Relaxed structures: PtAl6Ge2

In PtAl6Ge2, every Pt atom was replaced by Cu, Rh or Pd. Each began in the structure of PtAl6Ge2, and the atoms and the lattice relaxed within its symmetry.

PtAl6Ge2 (P-62m), relaxed in LDA (Quantum ESPRESSO):
{"group": "P-62m", "cell": {"a": 6.603, "c": 3.897}, "sites": [["Al", "3f", 0, 0.3887, 0], ["Al", "3g", 0, 0.7487, 0.5], ["Ge", "2d", "1/3", "2/3", 0.5], ["Pt", "1a", 0, 0, 0]]}

PtAl6Ge2 (P-62m), relaxed in r2SCAN (our DFT code):
{"group": "P-62m", "cell": {"a": 6.652, "c": 3.943}, "sites": [["Al", "3f", 0, 0.386, 0], ["Al", "3g", 0, 0.7492, 0.5], ["Ge", "2d", "1/3", "2/3", 0.5], ["Pt", "1a", 0, 0, 0]]}

PtAl6Ge2 (P-62m), relaxed in OFR2 (VASP):
{"group": "P-62m", "cell": {"a": 6.648, "c": 3.924}, "sites": [["Al", "3f", 0, 0.3863, 0], ["Al", "3g", 0, 0.7488, 0.5], ["Ge", "2d", "1/3", "2/3", 0.5], ["Pt", "1a", 0, 0, 0]]}

CuAl6Ge2 (P-62m), relaxed in LDA (Quantum ESPRESSO):
{"group": "P-62m", "cell": {"a": 6.617, "c": 3.782}, "sites": [["Al", "3f", 0, 0.3838, 0], ["Al", "3g", 0, 0.7558, 0.5], ["Cu", "1a", 0, 0, 0], ["Ge", "2d", "1/3", "2/3", 0.5]]}

CuAl6Ge2 (P-62m), relaxed in r2SCAN (our DFT code):
{"group": "P-62m", "cell": {"a": 6.668, "c": 3.809}, "sites": [["Al", "3f", 0, 0.3825, 0], ["Al", "3g", 0, 0.7558, 0.5], ["Cu", "1a", 0, 0, 0], ["Ge", "2d", "1/3", "2/3", 0.5]]}

CuAl6Ge2 (P-62m), relaxed in OFR2 (VASP):
{"group": "P-62m", "cell": {"a": 6.663, "c": 3.806}, "sites": [["Al", "3f", 0, 0.3816, 0], ["Al", "3g", 0, 0.7557, 0.5], ["Cu", "1a", 0, 0, 0], ["Ge", "2d", "1/3", "2/3", 0.5]]}

RhAl6Ge2 (P-62m), relaxed in LDA (Quantum ESPRESSO):
{"group": "P-62m", "cell": {"a": 6.662, "c": 3.735}, "sites": [["Al", "3f", 0, 0.3811, 0], ["Al", "3g", 0, 0.7484, 0.5], ["Ge", "2d", "1/3", "2/3", 0.5], ["Rh", "1a", 0, 0, 0]]}

RhAl6Ge2 (P-62m), relaxed in OFR2 (VASP):
{"group": "P-62m", "cell": {"a": 6.703, "c": 3.77}, "sites": [["Al", "3f", 0, 0.3794, 0], ["Al", "3g", 0, 0.7488, 0.5], ["Ge", "2d", "1/3", "2/3", 0.5], ["Rh", "1a", 0, 0, 0]]}

PdAl6Ge2 (P-62m), relaxed in LDA (Quantum ESPRESSO):
{"group": "P-62m", "cell": {"a": 6.615, "c": 3.874}, "sites": [["Al", "3f", 0, 0.3893, 0], ["Al", "3g", 0, 0.7486, 0.5], ["Ge", "2d", "1/3", "2/3", 0.5], ["Pd", "1a", 0, 0, 0]]}

PdAl6Ge2 (P-62m), relaxed in r2SCAN (our DFT code):
{"group": "P-62m", "cell": {"a": 6.657, "c": 3.926}, "sites": [["Al", "3f", 0, 0.3875, 0], ["Al", "3g", 0, 0.749, 0.5], ["Ge", "2d", "1/3", "2/3", 0.5], ["Pd", "1a", 0, 0, 0]]}

PdAl6Ge2 (P-62m), relaxed in OFR2 (VASP):
{"group": "P-62m", "cell": {"a": 6.651, "c": 3.912}, "sites": [["Al", "3f", 0, 0.387, 0], ["Al", "3g", 0, 0.749, 0.5], ["Ge", "2d", "1/3", "2/3", 0.5], ["Pd", "1a", 0, 0, 0]]}
